Relaxed structures: Cd2ZnS3

In Cd2ZnS3, every S atom was replaced by O, Se or Te. Each began in the structure of Cd2ZnS3, and the atoms and the lattice relaxed within its symmetry.

Cd2ZnS3 (Imm2), relaxed in r2SCAN+rVV10:
{"group": "Imm2", "cell": {"a": 3.993, "b": 12.065, "c": 5.721}, "sites": [["Cd", "4d", 0, 0.1633, 0.9978], ["S", "2a", 0, 0, 0.72], ["S", "4d", 0, 0.3422, 0.7673], ["Zn", "2b", 0, 0.5, 0.9998]]}

Cd2ZnO3 (Imm2), relaxed in PBE:
{"group": "Imm2", "cell": {"a": 3.472, "b": 10.538, "c": 4.987}, "sites": [["Cd", "4d", 0, 0.1633, 0.0033], ["O", "2a", 0, 0, 0.2876], ["O", "4d", 0, 0.3449, 0.2278], ["Zn", "2b", 0, 0.5, 0.0001]]}

Cd2ZnO3 (Imm2), relaxed in r2SCAN+rVV10:
{"group": "Imm2", "cell": {"a": 3.405, "b": 10.382, "c": 4.908}, "sites": [["Cd", "4d", 0, 0.1632, 0.9954], ["O", "2a", 0, 0, 0.7115], ["O", "4d", 0, 0.3453, 0.7735], ["Zn", "2b", 0, 0.5, 0.0006]]}

Cd2ZnSe3 (Imm2), relaxed in PBE:
{"group": "Imm2", "cell": {"a": 4.254, "b": 12.806, "c": 6.062}, "sites": [["Cd", "4d", 0, 0.1633, 0.999], ["Se", "2a", 0, 0, 0.7228], ["Se", "4d", 0, 0.3411, 0.765], ["Zn", "2b", 0, 0.5, 0.9991]]}

Cd2ZnTe3 (Imm2), relaxed in PBE:
{"group": "Imm2", "cell": {"a": 4.564, "b": 13.718, "c": 6.487}, "sites": [["Cd", "4d", 0, 0.1638, 0.0008], ["Te", "2a", 0, 0, 0.2738], ["Te", "4d", 0, 0.3402, 0.2371], ["Zn", "2b", 0, 0.5, 0.0004]]}

Cd2ZnSe3 (Imm2), held on the lattice of Cd2ZnS3, relaxed in r2SCAN:
{"group": "Imm2", "cell": {"a": 4.013, "b": 12.116, "c": 5.745}, "sites": [["Cd", "4d", 0, 0.1633, 0.9968], ["Se", "2a", 0, 0, 0.7208], ["Se", "4d", 0, 0.3419, 0.7666], ["Zn", "2b", 0, 0.5, 0.0025]]}

Cd2ZnSe3 (Imm2), held on the lattice of Cd2ZnS3, relaxed in PBE:
{"group": "Imm2", "cell": {"a": 4.054, "b": 12.223, "c": 5.789}, "sites": [["Cd", "4d", 0, 0.1634, 0.9972], ["Se", "2a", 0, 0, 0.7213], ["Se", "4d", 0, 0.3416, 0.766], ["Zn", "2b", 0, 0.5, 0.0023]]}
